Relaxed structures: ZnS

In ZnS, one S atom in 16 was replaced by Cl, Sb or I. All runs used one cell of 32 atoms, in which the atoms and the lattice relaxed.

I substituting for S in ZnS (F-43m), 1 in 16, relaxed in PBEsol (VASP):
{"group": "I-43m", "cell": {"a": 10.859}, "sites": [["I", "2a", 0, 0, 0], ["S", "6b", 0, 0, 0.5], ["S", "24g", 0.002, 0.2532, 0.7468], ["Zn", "8c", 0.1475, 0.1475, 0.1475], ["Zn", "24g", 0.1237, 0.1237, 0.6245]]}
